Relaxed structures: HfZr2S4Se2

In HfZr2S4Se2, one Hf atom in 4 was replaced by V, La or Lu. All runs used one cell of 36 atoms, in which the atoms and the lattice relaxed.

HfZr2S4Se2 (P3m1), relaxed in r2SCAN+D3(BJ):
{"group": "P3m1", "cell": {"a": 3.7, "c": 17.891}, "sites": [["Hf", "1a", 0, 0, 0.324], ["S", "1b", "1/3", "2/3", 0.2469], ["S", "1b", "1/3", "2/3", 0.9202], ["S", "1c", "2/3", "1/3", 0.0797], ["S", "1c", "2/3", "1/3", 0.7544], ["Se", "1b", "1/3", "2/3", 0.5852], ["Se", "1c", "2/3", "1/3", 0.4134], ["Zr", "1a", 0, 0, 0.6761], ["Zr", "1a", 0, 0, 0]]}

HfZr2S4Se2 (P3m1), relaxed in rVV10:
{"group": "P3m1", "cell": {"a": 3.736, "c": 17.85}, "sites": [["Hf", "1a", 0, 0, 0.6767], ["S", "1b", "1/3", "2/3", 0.0807], ["S", "1b", "1/3", "2/3", 0.7548], ["S", "1c", "2/3", "1/3", 0.2442], ["S", "1c", "2/3", "1/3", 0.9191], ["Se", "1b", "1/3", "2/3", 0.4164], ["Se", "1c", "2/3", "1/3", 0.585], ["Zr", "1a", 0, 0, 0.3233], ["Zr", "1a", 0, 0, 0.9999]]}

HfZr2S4Se2 (P3m1), relaxed in r2SCAN+D3(BJ)-ATM:
{"group": "P3m1", "cell": {"a": 3.704, "c": 18.012}, "sites": [["Hf", "1a", 0, 0, 0.6759], ["S", "1b", "1/3", "2/3", 0.0792], ["S", "1b", "1/3", "2/3", 0.7525], ["S", "1c", "2/3", "1/3", 0.2462], ["S", "1c", "2/3", "1/3", 0.9209], ["Se", "1b", "1/3", "2/3", 0.4142], ["Se", "1c", "2/3", "1/3", 0.5872], ["Zr", "1a", 0, 0, 0], ["Zr", "1a", 0, 0, 0.3239]]}

V substituting for Hf in HfZr2S4Se2 (P3m1), 1 in 4, spin-polarized, relaxed in r2SCAN+D3(BJ):
{"group": "P3m1", "cell": {"a": 7.35, "c": 17.863}, "sites": [["Hf", "3d", 0.0006, 0.5003, 0.3225], ["S", "1b", "1/3", "2/3", 0.0817], ["S", "1b", "1/3", "2/3", 0.7543], ["S", "1c", "2/3", "1/3", 0.2456], ["S", "1c", "2/3", "1/3", 0.9204], ["S", "3d", 0.1606, 0.3211, 0.2493], ["S", "3d", 0.1669, 0.3338, 0.9203], ["S", "3d", 0.3329, 0.1664, 0.0812], ["S", "3d", 0.3338, 0.1669, 0.7545], ["Se", "1b", "1/3", "2/3", 0.414], ["Se", "1c", "2/3", "1/3", 0.5833], ["Se", "3d", 0.1664, 0.3328, 0.5838], ["Se", "3d", 0.3239, 0.1619, 0.4117], ["V", "1a", 0, 0, 0.3251], ["Zr", "1a", 0, 0, 0.0005], ["Zr", "1a", 0, 0, 0.6758], ["Zr", "3d", 0, 0.5, 0.6753], ["Zr", "3d", 0.5, 0, 0.001]]}

V substituting for Hf in HfZr2S4Se2 (P3m1), 1 in 4, spin-polarized, relaxed in rVV10:
{"group": "P3m1", "cell": {"a": 7.424, "c": 17.805}, "sites": [["Hf", "3d", 0.0043, 0.5021, 0.3202], ["S", "1b", "1/3", "2/3", 0.083], ["S", "1b", "1/3", "2/3", 0.7551], ["S", "1c", "2/3", "1/3", 0.2441], ["S", "1c", "2/3", "1/3", 0.9193], ["S", "3d", 0.1582, 0.3165, 0.2484], ["S", "3d", 0.1669, 0.3338, 0.9191], ["S", "3d", 0.3328, 0.1664, 0.0823], ["S", "3d", 0.3341, 0.1671, 0.7555], ["Se", "1b", "1/3", "2/3", 0.4151], ["Se", "1c", "2/3", "1/3", 0.5811], ["Se", "3d", 0.1662, 0.3323, 0.5817], ["Se", "3d", 0.3248, 0.1624, 0.4139], ["V", "1a", 0, 0, 0.3336], ["Zr", "1a", 0, 0, 0.0005], ["Zr", "1a", 0, 0, 0.6763], ["Zr", "3d", 0.0001, 0.5, 0.6753], ["Zr", "3d", 0.5, 0, 0.001]]}

V substituting for Hf in HfZr2S4Se2 (P3m1), 1 in 4, spin-polarized, relaxed in r2SCAN+D3(BJ)-ATM:
{"group": "P3m1", "cell": {"a": 7.36, "c": 17.979}, "sites": [["Hf", "3d", 0.0006, 0.5003, 0.3226], ["S", "1b", "1/3", "2/3", 0.0811], ["S", "1b", "1/3", "2/3", 0.7538], ["S", "1c", "2/3", "1/3", 0.2462], ["S", "1c", "2/3", "1/3", 0.921], ["S", "3d", 0.1606, 0.3212, 0.2499], ["S", "3d", 0.1669, 0.3337, 0.9208], ["S", "3d", 0.3329, 0.1665, 0.0806], ["S", "3d", 0.3338, 0.1669, 0.7539], ["Se", "1b", "1/3", "2/3", 0.4134], ["Se", "1c", "2/3", "1/3", 0.584], ["Se", "3d", 0.1664, 0.3328, 0.5844], ["Se", "3d", 0.3238, 0.1619, 0.4112], ["V", "1a", 0, 0, 0.3251], ["Zr", "1a", 0, 0, 0.0005], ["Zr", "1a", 0, 0, 0.6758], ["Zr", "3d", 0, 0.5, 0.6753], ["Zr", "3d", 0.5, 0, 0.0009]]}

La substituting for Hf in HfZr2S4Se2 (P3m1), 1 in 4, spin-polarized, relaxed in r2SCAN+D3(BJ):
{"group": "P3m1", "cell": {"a": 7.507, "c": 17.678}, "sites": [["Hf", "3d", 0.001, 0.5005, 0.3274], ["La", "1a", 0, 0, 0.3112], ["S", "1b", "1/3", "2/3", 0.078], ["S", "1b", "1/3", "2/3", 0.7537], ["S", "1c", "2/3", "1/3", 0.2498], ["S", "1c", "2/3", "1/3", 0.9202], ["S", "3d", 0.1665, 0.3329, 0.9203], ["S", "3d", 0.1885, 0.377, 0.2439], ["S", "3d", 0.333, 0.1665, 0.7536], ["S", "3d", 0.3334, 0.1667, 0.079], ["Se", "1b", "1/3", "2/3", 0.4188], ["Se", "1c", "2/3", "1/3", 0.5855], ["Se", "3d", 0.1668, 0.3336, 0.5851], ["Se", "3d", 0.3478, 0.1739, 0.4175], ["Zr", "1a", 0, 0, 0.6755], ["Zr", "1a", 0, 0, 0.9998], ["Zr", "3d", 0, 0.5, 0.9997], ["Zr", "3d", 0.5, 0, 0.676]]}

La substituting for Hf in HfZr2S4Se2 (P3m1), 1 in 4, spin-polarized, relaxed in rVV10:
{"group": "P3m1", "cell": {"a": 7.579, "c": 17.67}, "sites": [["Hf", "3d", 0.0009, 0.5005, 0.3262], ["La", "1a", 0, 0, 0.3108], ["S", "1b", "1/3", "2/3", 0.0788], ["S", "1b", "1/3", "2/3", 0.7554], ["S", "1c", "2/3", "1/3", 0.2479], ["S", "1c", "2/3", "1/3", 0.9192], ["S", "3d", 0.1664, 0.3328, 0.9194], ["S", "3d", 0.188, 0.3759, 0.2419], ["S", "3d", 0.3329, 0.1665, 0.7552], ["S", "3d", 0.3336, 0.1668, 0.0801], ["Se", "1b", "1/3", "2/3", 0.4199], ["Se", "1c", "2/3", "1/3", 0.5844], ["Se", "3d", 0.1668, 0.3337, 0.584], ["Se", "3d", 0.3477, 0.1739, 0.4189], ["Zr", "1a", 0, 0, 0.6764], ["Zr", "1a", 0, 0, 0.9999], ["Zr", "3d", 0.5, 0, 0.9997], ["Zr", "3d", 0.5, 0, 0.677]]}

La substituting for Hf in HfZr2S4Se2 (P3m1), 1 in 4, spin-polarized, relaxed in r2SCAN+D3(BJ)-ATM:
{"group": "P3m1", "cell": {"a": 7.513, "c": 17.816}, "sites": [["Hf", "3d", 0.001, 0.5005, 0.3272], ["La", "1a", 0, 0, 0.3111], ["S", "1b", "1/3", "2/3", 0.0774], ["S", "1b", "1/3", "2/3", 0.7532], ["S", "1c", "2/3", "1/3", 0.2503], ["S", "1c", "2/3", "1/3", 0.9208], ["S", "3d", 0.1665, 0.333, 0.9209], ["S", "3d", 0.1885, 0.3771, 0.2444], ["S", "3d", 0.333, 0.1665, 0.7531], ["S", "3d", 0.3334, 0.1667, 0.0783], ["Se", "1b", "1/3", "2/3", 0.4181], ["Se", "1c", "2/3", "1/3", 0.5862], ["Se", "3d", 0.1668, 0.3336, 0.5859], ["Se", "3d", 0.348, 0.174, 0.417], ["Zr", "1a", 0, 0, 0.6757], ["Zr", "1a", 0, 0, 0.9996], ["Zr", "3d", 0.0001, 0.5, 0.9996], ["Zr", "3d", 0.5, 0, 0.676]]}

Lu substituting for Hf in HfZr2S4Se2 (P3m1), 1 in 4, spin-polarized, relaxed in r2SCAN+D3(BJ):
{"group": "P3m1", "cell": {"a": 7.428, "c": 17.715}, "sites": [["Hf", "3d", 0.0008, 0.5004, 0.3248], ["Lu", "1a", 0, 0, 0.3228], ["S", "1b", "1/3", "2/3", 0.0799], ["S", "1b", "1/3", "2/3", 0.7538], ["S", "1c", "2/3", "1/3", 0.2474], ["S", "1c", "2/3", "1/3", 0.9198], ["S", "3d", 0.1665, 0.3331, 0.9199], ["S", "3d", 0.1737, 0.3474, 0.2461], ["S", "3d", 0.3332, 0.1666, 0.7538], ["S", "3d", 0.3335, 0.1668, 0.0803], ["Se", "1b", "1/3", "2/3", 0.4165], ["Se", "1c", "2/3", "1/3", 0.5838], ["Se", "3d", 0.1667, 0.3334, 0.5837], ["Se", "3d", 0.3418, 0.1709, 0.4162], ["Zr", "1a", 0, 0, 0.0005], ["Zr", "1a", 0, 0, 0.675], ["Zr", "3d", 0, 0.5, 0.6752], ["Zr", "3d", 0.0001, 0.5, 0.0002]]}

Lu substituting for Hf in HfZr2S4Se2 (P3m1), 1 in 4, spin-polarized, relaxed in rVV10:
{"group": "P3m1", "cell": {"a": 7.502, "c": 17.709}, "sites": [["Hf", "3d", 0.0007, 0.5004, 0.3239], ["Lu", "1a", 0, 0, 0.3218], ["S", "1b", "1/3", "2/3", 0.0807], ["S", "1b", "1/3", "2/3", 0.7555], ["S", "1c", "2/3", "1/3", 0.2457], ["S", "1c", "2/3", "1/3", 0.9188], ["S", "3d", 0.1665, 0.333, 0.9189], ["S", "3d", 0.1737, 0.3475, 0.2443], ["S", "3d", 0.3332, 0.1666, 0.7554], ["S", "3d", 0.3335, 0.1668, 0.0811], ["Se", "1b", "1/3", "2/3", 0.4178], ["Se", "1c", "2/3", "1/3", 0.5828], ["Se", "3d", 0.1667, 0.3334, 0.5826], ["Se", "3d", 0.3415, 0.1707, 0.4175], ["Zr", "1a", 0, 0, 0.0005], ["Zr", "1a", 0, 0, 0.676], ["Zr", "3d", 0, 0.5, 0.6762], ["Zr", "3d", 0.0001, 0.5, 0.0001]]}

Lu substituting for Hf in HfZr2S4Se2 (P3m1), 1 in 4, spin-polarized, relaxed in r2SCAN+D3(BJ)-ATM:
{"group": "P3m1", "cell": {"a": 7.437, "c": 17.82}, "sites": [["Hf", "3d", 0.0008, 0.5004, 0.3249], ["Lu", "1a", 0, 0, 0.3229], ["S", "1b", "1/3", "2/3", 0.0794], ["S", "1b", "1/3", "2/3", 0.7532], ["S", "1c", "2/3", "1/3", 0.248], ["S", "1c", "2/3", "1/3", 0.9204], ["S", "3d", 0.1665, 0.3331, 0.9204], ["S", "3d", 0.1737, 0.3475, 0.2467], ["S", "3d", 0.3332, 0.1666, 0.7531], ["S", "3d", 0.3335, 0.1667, 0.0797], ["Se", "1b", "1/3", "2/3", 0.4161], ["Se", "1c", "2/3", "1/3", 0.5843], ["Se", "3d", 0.1667, 0.3334, 0.5841], ["Se", "3d", 0.3418, 0.1709, 0.4158], ["Zr", "1a", 0, 0, 0.0005], ["Zr", "1a", 0, 0, 0.6749], ["Zr", "3d", 0, 0.5, 0.6751], ["Zr", "3d", 0.0001, 0.5, 0.0002]]}
